Relaxed structures: HfSn3O8

In HfSn3O8, every Sn atom was replaced by Ge or Zr. Each began in the structure of HfSn3O8, and the atoms and the lattice relaxed within its symmetry.

HfZr3O8 (Cmmm), relaxed in r2SCAN (VASP):
{"group": "Cmmm", "cell": {"a": 6.864, "b": 6.872, "c": 6.493}, "sites": [["Hf", "2a", 0, 0, 0], ["O", "4g", 0.1965, 0.5, 0], ["O", "4h", 0.1942, 0.5, 0.5], ["O", "8n", 0, 0.1935, 0.2471], ["Zr", "2d", 0, 0, 0.5], ["Zr", "4l", 0, 0.5, 0.2491]]}

HfZr3O8 (Cmmm), held on the lattice of HfSn3O8, relaxed in r2SCAN (VASP):
{"group": "Cmmm", "cell": {"a": 6.753, "b": 6.773, "c": 6.418}, "sites": [["Hf", "2a", 0, 0, 0], ["O", "4i", 0, 0.3028, 0], ["O", "4j", 0, 0.3051, 0.5], ["O", "8o", 0.1941, 0, 0.2472], ["Zr", "2d", 0, 0, 0.5], ["Zr", "4l", 0, 0.5, 0.2491]]}

HfZr3O8 (Cmmm), held on the lattice of HfSn3O8, relaxed in PBE (VASP):
{"group": "Cmmm", "cell": {"a": 6.836, "b": 6.856, "c": 6.482}, "sites": [["Hf", "2a", 0, 0, 0], ["O", "4i", 0, 0.3036, 0], ["O", "4j", 0, 0.3054, 0.5], ["O", "8o", 0.1939, 0, 0.2477], ["Zr", "2d", 0, 0, 0.5], ["Zr", "4l", 0, 0.5, 0.2493]]}
